Relaxed structures: Pb2MgSeTe2

One point defect at a time was put into Pb2MgSeTe2: Se-on-Pb antisite (next to 3 Se and 3 Te); Pb vacancy (next to 6 Te). The perfect cell has 24 atoms. Its lattice was held, and the atoms relaxed.

A neutral Se-on-Pb antisite (next to 3 Se and 3 Te) in Pb2MgSeTe2 (P3m1), 24-atom cell, relaxed in PBEsol (Quantum ESPRESSO):
{"group": "P3m1", "cell": {"a": 8.658, "c": 10.728}, "sites": [["Mg", "1b", "1/3", "2/3", 0.4755], ["Mg", "3d", 0.323, 0.1615, 0.482], ["Pb", "1c", "2/3", "1/3", 0.7987], ["Pb", "3d", 0.0067, 0.5033, 0.2059], ["Pb", "3d", 0.1668, 0.3336, 0.8297], ["Se", "1a", 0, 0, 0.0458], ["Se", "1c", "2/3", "1/3", 0.3754], ["Se", "3d", 0.1691, 0.3382, 0.3686], ["Te", "1a", 0, 0, 0.6452], ["Te", "1b", "1/3", "2/3", 0.0178], ["Te", "3d", 0.01, 0.505, 0.6469], ["Te", "3d", 0.3676, 0.1838, 0.0141]]}

A neutral Pb vacancy (next to 6 Te) in Pb2MgSeTe2 (P3m1), 24-atom cell, relaxed in PBEsol (Quantum ESPRESSO):
{"group": "P3m1", "cell": {"a": 8.658, "c": 10.728}, "sites": [["Mg", "1c", "2/3", "1/3", 0.4986], ["Mg", "3d", 0.1675, 0.335, 0.4826], ["Pb", "1b", "1/3", "2/3", 0.1677], ["Pb", "3d", 0.3306, 0.1653, 0.1877], ["Pb", "3d", 0.5023, 0.0047, 0.8196], ["Se", "1a", 0, 0, 0.3656], ["Se", "3d", 0.0104, 0.5052, 0.3616], ["Te", "1b", "1/3", "2/3", 0.6464], ["Te", "1c", "2/3", "1/3", 0.0106], ["Te", "3d", 0.1594, 0.3188, 0.0056], ["Te", "3d", 0.334, 0.167, 0.6393]]}
